Crystal record: Ge2Mn3O8 (P21/c)

The starting structure is that of Fe3Si2O8 (P21/c), with Fe replaced by Mn, and Si replaced by Ge.

VASP relaxed the atoms and the lattice in PBE+U, with PBE PAW potentials (O, Mn_pv, Ge_d), a 520 eV cutoff, Gaussian smearing of 0.05 eV, U = 3.9 eV on Mn d and 4×5×2 k-points along the computed cell's own vectors. r2SCAN was run once at that geometry, with no U, from the same starting spins. The spins are collinear and spin–orbit coupling is left out, so no moment has an orbital part. An atom's moment is the part within a sphere round it, so the atoms' moments needn't add up to the cell's. In a test, such moments on V to Ni lay typically 0.2 to 0.4 μB from measured ordered moments. In a test, a search of spin orders like the one below ended with antiparallel spins for three in four known antiferromagnets, and with parallel ones for seven in eight ferromagnets.

Computing times, on virtual CPUs of a shared Intel Xeon server
Method | k-points | Work | Runs | Total CPU time
PBE+U (VASP) | 4×5×2 | 1 cell of 26 atoms, relaxed | 4 | 2.3 h
r2SCAN (VASP) | 4×5×2 | 1 cell of 26 atoms, fixed geometry | 1 | 92 min
A total includes any relaxation, mostly from another method's geometry, and further runs for band edges, spin states, other properties or references, whose cells and meshes can differ.

The PBE+U formation energy is against the pure elements, each relaxed by the same method but with no U on Mn. It includes the fitted corrections of Wang et al. (2021) that the Materials Project uses: −0.687 eV for each O and −1.668 eV for each Mn. In a test on known compounds, such values lay typically 0.05 eV per atom from measured enthalpies, and over 0.18 in one case of ten. It doesn't show whether the crystal is stable against other compounds.

Net spin moment of the 26-atom cell: PBE+U gives 26.00 μB, r2SCAN gives 26.00 μB
Formation energy: PBE+U gives −2.037 eV/atom
Volume: PBE+U gives 12.43 Å³ per atom

In PBE+U the state given has parallel spins, and a gap at the computed k-points. Its spins started with sizes of 5 μB on Mn. The crystal was first relaxed from a start with parallel spins, and two other patterns of signs were then tried at that geometry. The first state is the one given. The nearest other had antiparallel spins that cancel, and lay 20 meV per atom of Mn above it. An order that wasn't tried may lie lower. The relaxation kept the symmetry of the atoms and their starting spins. Any distortions of under 0.02 Å were then averaged out.

The crystal is monoclinic, P21/c (No. 14), with a = 6.123 Å, b = 5.089 Å, c = 10.369 Å, β = 90.4°. These and the sites are of the conventional cell, and the computed one has 26 atoms.

Element | Site | Position | Spin moment in PBE+U (μB) | Spin moment in r2SCAN (μB)
O | 4e | 0.0581, 0.7482, 0.3246 | 0.00 | 0.04
O | 4e | 0.5040, 0.2022, 0.1688 | 0.00 | 0.04
O | 4e | 0.2463, 0.2076, 0.3929 | −0.01 | 0.02
O | 4e | 0.2186, 0.8284, 0.0649 | −0.03 | 0.00
Mn | 4e | 0.2570, 0.0077, 0.2290 | 3.96 | 3.85
Mn | 2c | 0, 0, 1/2 | 4.60 | 4.50
Ge | 4e | 0.7325, 0.0513, 0.0944 | 0.03 | 0.03